Relaxed structures: Mn3Si

One point defect at a time was put into Mn3Si: Mn-on-Si antisite; Si-on-Mn antisite (next to 8 Mn). The perfect cell has 32 atoms. Its lattice was held, and the atoms relaxed.

Mn3Si (Fm-3m), spin-polarized, relaxed in PBE (VASP) (doubtful):
{"group": "Fm-3m", "cell": {"a": 5.642}, "sites": [["Mn", "4b", 0, 0, 0.5], ["Mn", "8c", 0.25, 0.25, 0.25], ["Si", "4a", 0, 0, 0]]}

A neutral Mn-on-Si antisite in Mn3Si (Fm-3m), 32-atom cell, spin-polarized, relaxed in PBE (VASP) (doubtful):
{"group": "Fm-3m", "cell": {"a": 11.284}, "sites": [["Mn", "4a", 0, 0, 0], ["Mn", "8c", 0.25, 0.25, 0.25], ["Mn", "24e", 0, 0, 0.2497], ["Mn", "32f", 0.1242, 0.1242, 0.1242], ["Mn", "32f", 0.1254, 0.1254, 0.3746], ["Si", "4b", 0, 0, 0.5], ["Si", "24d", 0, 0.25, 0.25]]}

A neutral Si-on-Mn antisite (next to 8 Mn) in Mn3Si (Fm-3m), 32-atom cell, spin-polarized, relaxed in PBE (VASP) (doubtful):
{"group": "Fm-3m", "cell": {"a": 11.284}, "sites": [["Mn", "4a", 0, 0, 0], ["Mn", "24d", 0, 0.25, 0.25], ["Mn", "32f", 0.1235, 0.1235, 0.3765], ["Mn", "32f", 0.125, 0.125, 0.125], ["Si", "4b", 0, 0, 0.5], ["Si", "8c", 0.25, 0.25, 0.25], ["Si", "24e", 0, 0, 0.2472]]}
